Relaxed structures: Fe2CoGe

Biaxial strain was applied to Fe2CoGe in the (100) plane. Positive strain is tensile. The atoms and the rest of the lattice relaxed, so that the only stress is the imposed one.

Fe2CoGe (P4/mmm), spin-polarized, relaxed in r2SCAN (our DFT code):
{"group": "P4/mmm", "cell": {"a": 3.61, "c": 3.756}, "sites": [["Co", "1c", 0.5, 0.5, 0], ["Fe", "2e", 0, 0.5, 0.5], ["Ge", "1a", 0, 0, 0]]}

Fe2CoGe (P4/mmm), spin-polarized, relaxed in BEEF-vdW (VASP):
{"group": "P4/mmm", "cell": {"a": 3.543, "c": 3.806}, "sites": [["Co", "1c", 0.5, 0.5, 0], ["Fe", "2e", 0, 0.5, 0.5], ["Ge", "1a", 0, 0, 0]]}

Fe2CoGe (P4/mmm), spin-polarized, relaxed in r2SCAN+rVV10 (our DFT code):
{"group": "P4/mmm", "cell": {"a": 3.593, "c": 3.744}, "sites": [["Co", "1c", 0.5, 0.5, 0], ["Fe", "2e", 0, 0.5, 0.5], ["Ge", "1a", 0, 0, 0]]}

Fe2CoGe (P4/mmm), spin-polarized, relaxed in HSE06 (our DFT code):
{"group": "P4/mmm", "cell": {"a": 3.677, "c": 3.805}, "sites": [["Co", "1c", 0.5, 0.5, 0], ["Fe", "2e", 0, 0.5, 0.5], ["Ge", "1a", 0, 0, 0]]}

Fe2CoGe (P4/mmm), spin-polarized, relaxed in HISS (our DFT code):
{"group": "P4/mmm", "cell": {"a": 3.689, "c": 3.825}, "sites": [["Co", "1c", 0.5, 0.5, 0], ["Fe", "2e", 0, 0.5, 0.5], ["Ge", "1a", 0, 0, 0]]}

Fe2CoGe (P4/mmm), -1% biaxial strain in the (100) plane, spin-polarized, relaxed in r2SCAN (our DFT code):
{"group": "Pmmm", "cell": {"a": 3.574, "b": 3.652, "c": 3.72}, "sites": [["Co", "1f", 0.5, 0.5, 0], ["Fe", "1d", 0.5, 0, 0.5], ["Fe", "1g", 0, 0.5, 0.5], ["Ge", "1a", 0, 0, 0]]}

Fe2CoGe (P4/mmm), -1% biaxial strain in the (100) plane, spin-polarized, relaxed in PBEsol (our DFT code):
{"group": "Pmmm", "cell": {"a": 3.444, "b": 3.536, "c": 3.701}, "sites": [["Co", "1f", 0.5, 0.5, 0], ["Fe", "1d", 0.5, 0, 0.5], ["Fe", "1g", 0, 0.5, 0.5], ["Ge", "1a", 0, 0, 0]]}

Fe2CoGe (P4/mmm), -1% biaxial strain in the (100) plane, spin-polarized, relaxed in BEEF-vdW (VASP):
{"group": "Pmmm", "cell": {"a": 3.507, "b": 3.599, "c": 3.768}, "sites": [["Co", "1f", 0.5, 0.5, 0], ["Fe", "1d", 0.5, 0, 0.5], ["Fe", "1g", 0, 0.5, 0.5], ["Ge", "1a", 0, 0, 0]]}

Fe2CoGe (P4/mmm), -1% biaxial strain in the (100) plane, spin-polarized, relaxed in r2SCAN+rVV10 (our DFT code):
{"group": "Pmmm", "cell": {"a": 3.557, "b": 3.636, "c": 3.706}, "sites": [["Co", "1f", 0.5, 0.5, 0], ["Fe", "1d", 0.5, 0, 0.5], ["Fe", "1g", 0, 0.5, 0.5], ["Ge", "1a", 0, 0, 0]]}

Fe2CoGe (P4/mmm), -1% biaxial strain in the (100) plane, spin-polarized, relaxed in HSE06 (our DFT code):
{"group": "Pmmm", "cell": {"a": 3.641, "b": 3.719, "c": 3.767}, "sites": [["Co", "1f", 0.5, 0.5, 0], ["Fe", "1d", 0.5, 0, 0.5], ["Fe", "1g", 0, 0.5, 0.5], ["Ge", "1a", 0, 0, 0]]}

Fe2CoGe (P4/mmm), -1% biaxial strain in the (100) plane, spin-polarized, relaxed in HISS (our DFT code):
{"group": "Pmmm", "cell": {"a": 3.652, "b": 3.725, "c": 3.787}, "sites": [["Co", "1f", 0.5, 0.5, 0], ["Fe", "1d", 0.5, 0, 0.5], ["Fe", "1g", 0, 0.5, 0.5], ["Ge", "1a", 0, 0, 0]]}

Fe2CoGe (P4/mmm), -0.5% biaxial strain in the (100) plane, spin-polarized, relaxed in r2SCAN (our DFT code):
{"group": "Pmmm", "cell": {"a": 3.592, "b": 3.631, "c": 3.739}, "sites": [["Co", "1f", 0.5, 0.5, 0], ["Fe", "1d", 0.5, 0, 0.5], ["Fe", "1g", 0, 0.5, 0.5], ["Ge", "1a", 0, 0, 0]]}

Fe2CoGe (P4/mmm), -0.5% biaxial strain in the (100) plane, spin-polarized, relaxed in PBEsol (our DFT code):
{"group": "Pmmm", "cell": {"a": 3.461, "b": 3.507, "c": 3.719}, "sites": [["Co", "1f", 0.5, 0.5, 0], ["Fe", "1d", 0.5, 0, 0.5], ["Fe", "1g", 0, 0.5, 0.5], ["Ge", "1a", 0, 0, 0]]}

Fe2CoGe (P4/mmm), -0.5% biaxial strain in the (100) plane, spin-polarized, relaxed in BEEF-vdW (VASP):
{"group": "Pmmm", "cell": {"a": 3.525, "b": 3.571, "c": 3.787}, "sites": [["Co", "1f", 0.5, 0.5, 0], ["Fe", "1d", 0.5, 0, 0.5], ["Fe", "1g", 0, 0.5, 0.5], ["Ge", "1a", 0, 0, 0]]}

Fe2CoGe (P4/mmm), -0.5% biaxial strain in the (100) plane, spin-polarized, relaxed in r2SCAN+rVV10 (our DFT code):
{"group": "Pmmm", "cell": {"a": 3.575, "b": 3.615, "c": 3.724}, "sites": [["Co", "1f", 0.5, 0.5, 0], ["Fe", "1d", 0.5, 0, 0.5], ["Fe", "1g", 0, 0.5, 0.5], ["Ge", "1a", 0, 0, 0]]}

Fe2CoGe (P4/mmm), -0.5% biaxial strain in the (100) plane, spin-polarized, relaxed in HSE06 (our DFT code):
{"group": "Pmmm", "cell": {"a": 3.659, "b": 3.699, "c": 3.786}, "sites": [["Co", "1f", 0.5, 0.5, 0], ["Fe", "1d", 0.5, 0, 0.5], ["Fe", "1g", 0, 0.5, 0.5], ["Ge", "1a", 0, 0, 0]]}

Fe2CoGe (P4/mmm), -0.5% biaxial strain in the (100) plane, spin-polarized, relaxed in HISS (our DFT code):
{"group": "Pmmm", "cell": {"a": 3.67, "b": 3.708, "c": 3.806}, "sites": [["Co", "1f", 0.5, 0.5, 0], ["Fe", "1d", 0.5, 0, 0.5], ["Fe", "1g", 0, 0.5, 0.5], ["Ge", "1a", 0, 0, 0]]}

Fe2CoGe (P4/mmm), +0.5% biaxial strain in the (100) plane, spin-polarized, relaxed in r2SCAN (our DFT code):
{"group": "Pmmm", "cell": {"a": 3.586, "b": 3.628, "c": 3.776}, "sites": [["Co", "1f", 0.5, 0.5, 0], ["Fe", "1d", 0.5, 0, 0.5], ["Fe", "1g", 0, 0.5, 0.5], ["Ge", "1a", 0, 0, 0]]}

Fe2CoGe (P4/mmm), +0.5% biaxial strain in the (100) plane, spin-polarized, relaxed in PBEsol (our DFT code):
{"group": "Pmmm", "cell": {"a": 3.449, "b": 3.496, "c": 3.757}, "sites": [["Co", "1f", 0.5, 0.5, 0], ["Fe", "1d", 0.5, 0, 0.5], ["Fe", "1g", 0, 0.5, 0.5], ["Ge", "1a", 0, 0, 0]]}

Fe2CoGe (P4/mmm), +0.5% biaxial strain in the (100) plane, spin-polarized, relaxed in BEEF-vdW (VASP):
{"group": "Pmmm", "cell": {"a": 3.514, "b": 3.56, "c": 3.825}, "sites": [["Co", "1f", 0.5, 0.5, 0], ["Fe", "1d", 0.5, 0, 0.5], ["Fe", "1g", 0, 0.5, 0.5], ["Ge", "1a", 0, 0, 0]]}

Fe2CoGe (P4/mmm), +0.5% biaxial strain in the (100) plane, spin-polarized, relaxed in r2SCAN+rVV10 (our DFT code):
{"group": "Pmmm", "cell": {"a": 3.569, "b": 3.611, "c": 3.762}, "sites": [["Co", "1f", 0.5, 0.5, 0], ["Fe", "1d", 0.5, 0, 0.5], ["Fe", "1g", 0, 0.5, 0.5], ["Ge", "1a", 0, 0, 0]]}

Fe2CoGe (P4/mmm), +0.5% biaxial strain in the (100) plane, spin-polarized, relaxed in HSE06 (our DFT code):
{"group": "Pmmm", "cell": {"a": 3.656, "b": 3.696, "c": 3.824}, "sites": [["Co", "1f", 0.5, 0.5, 0], ["Fe", "1d", 0.5, 0, 0.5], ["Fe", "1g", 0, 0.5, 0.5], ["Ge", "1a", 0, 0, 0]]}

Fe2CoGe (P4/mmm), +0.5% biaxial strain in the (100) plane, spin-polarized, relaxed in HISS (our DFT code):
{"group": "Pmmm", "cell": {"a": 3.707, "b": 3.709, "c": 3.844}, "sites": [["Co", "1f", 0.5, 0.5, 0], ["Fe", "1d", 0.5, 0, 0.5], ["Fe", "1g", 0, 0.5, 0.5], ["Ge", "1a", 0, 0, 0]]}

Fe2CoGe (P4/mmm), +1% biaxial strain in the (100) plane, spin-polarized, relaxed in r2SCAN (our DFT code):
{"group": "Pmmm", "cell": {"a": 3.561, "b": 3.646, "c": 3.795}, "sites": [["Co", "1f", 0.5, 0.5, 0], ["Fe", "1d", 0.5, 0, 0.5], ["Fe", "1g", 0, 0.5, 0.5], ["Ge", "1a", 0, 0, 0]]}

Fe2CoGe (P4/mmm), +1% biaxial strain in the (100) plane, spin-polarized, relaxed in PBEsol (our DFT code):
{"group": "Pmmm", "cell": {"a": 3.418, "b": 3.513, "c": 3.775}, "sites": [["Co", "1f", 0.5, 0.5, 0], ["Fe", "1d", 0.5, 0, 0.5], ["Fe", "1g", 0, 0.5, 0.5], ["Ge", "1a", 0, 0, 0]]}

Fe2CoGe (P4/mmm), +1% biaxial strain in the (100) plane, spin-polarized, relaxed in BEEF-vdW (VASP):
{"group": "Pmmm", "cell": {"a": 3.483, "b": 3.578, "c": 3.844}, "sites": [["Co", "1f", 0.5, 0.5, 0], ["Fe", "1d", 0.5, 0, 0.5], ["Fe", "1g", 0, 0.5, 0.5], ["Ge", "1a", 0, 0, 0]]}

Fe2CoGe (P4/mmm), +1% biaxial strain in the (100) plane, spin-polarized, relaxed in r2SCAN+rVV10 (our DFT code):
{"group": "Pmmm", "cell": {"a": 3.541, "b": 3.629, "c": 3.781}, "sites": [["Co", "1f", 0.5, 0.5, 0], ["Fe", "1d", 0.5, 0, 0.5], ["Fe", "1g", 0, 0.5, 0.5], ["Ge", "1a", 0, 0, 0]]}

Fe2CoGe (P4/mmm), +1% biaxial strain in the (100) plane, spin-polarized, relaxed in HSE06 (our DFT code):
{"group": "Pmmm", "cell": {"a": 3.638, "b": 3.714, "c": 3.843}, "sites": [["Co", "1f", 0.5, 0.5, 0], ["Fe", "1d", 0.5, 0, 0.5], ["Fe", "1g", 0, 0.5, 0.5], ["Ge", "1a", 0, 0, 0]]}

Fe2CoGe (P4/mmm), +1% biaxial strain in the (100) plane, spin-polarized, relaxed in HISS (our DFT code):
{"group": "Pmmm", "cell": {"a": 3.726, "b": 3.775, "c": 3.863}, "sites": [["Co", "1f", 0.5, 0.5, 0], ["Fe", "1d", 0.5, 0, 0.5], ["Fe", "1g", 0, 0.5, 0.5], ["Ge", "1a", 0, 0, 0]]}

Fe2CoGe (P4/mmm), +1% biaxial strain in the (100) plane, other dimensions held, spin-polarized, relaxed in r2SCAN (our DFT code):
{"group": "Pmmm", "cell": {"a": 3.61, "b": 3.646, "c": 3.795}, "sites": [["Co", "1f", 0.5, 0.5, 0], ["Fe", "1d", 0.5, 0, 0.5], ["Fe", "1g", 0, 0.5, 0.5], ["Ge", "1a", 0, 0, 0]]}

Fe2CoGe (P4/mmm), +1% biaxial strain in the (100) plane, other dimensions held, spin-polarized, relaxed in PBEsol (our DFT code):
{"group": "Pmmm", "cell": {"a": 3.478, "b": 3.513, "c": 3.775}, "sites": [["Co", "1f", 0.5, 0.5, 0], ["Fe", "1d", 0.5, 0, 0.5], ["Fe", "1g", 0, 0.5, 0.5], ["Ge", "1a", 0, 0, 0]]}

Fe2CoGe (P4/mmm), +1% biaxial strain in the (100) plane, other dimensions held, spin-polarized, relaxed in BEEF-vdW (VASP):
{"group": "Pmmm", "cell": {"a": 3.543, "b": 3.578, "c": 3.844}, "sites": [["Co", "1f", 0.5, 0.5, 0], ["Fe", "1d", 0.5, 0, 0.5], ["Fe", "1g", 0, 0.5, 0.5], ["Ge", "1a", 0, 0, 0]]}

Fe2CoGe (P4/mmm), +1% biaxial strain in the (100) plane, other dimensions held, spin-polarized, relaxed in r2SCAN+rVV10 (our DFT code):
{"group": "Pmmm", "cell": {"a": 3.593, "b": 3.629, "c": 3.781}, "sites": [["Co", "1f", 0.5, 0.5, 0], ["Fe", "1d", 0.5, 0, 0.5], ["Fe", "1g", 0, 0.5, 0.5], ["Ge", "1a", 0, 0, 0]]}

Fe2CoGe (P4/mmm), +1% biaxial strain in the (100) plane, other dimensions held, spin-polarized, relaxed in HSE06 (our DFT code):
{"group": "Pmmm", "cell": {"a": 3.677, "b": 3.714, "c": 3.843}, "sites": [["Co", "1f", 0.5, 0.5, 0], ["Fe", "1d", 0.5, 0, 0.5], ["Fe", "1g", 0, 0.5, 0.5], ["Ge", "1a", 0, 0, 0]]}

Fe2CoGe (P4/mmm), +1% biaxial strain in the (100) plane, other dimensions held, spin-polarized, relaxed in HISS (our DFT code):
{"group": "Pmmm", "cell": {"a": 3.689, "b": 3.726, "c": 3.863}, "sites": [["Co", "1f", 0.5, 0.5, 0], ["Fe", "1d", 0.5, 0, 0.5], ["Fe", "1g", 0, 0.5, 0.5], ["Ge", "1a", 0, 0, 0]]}
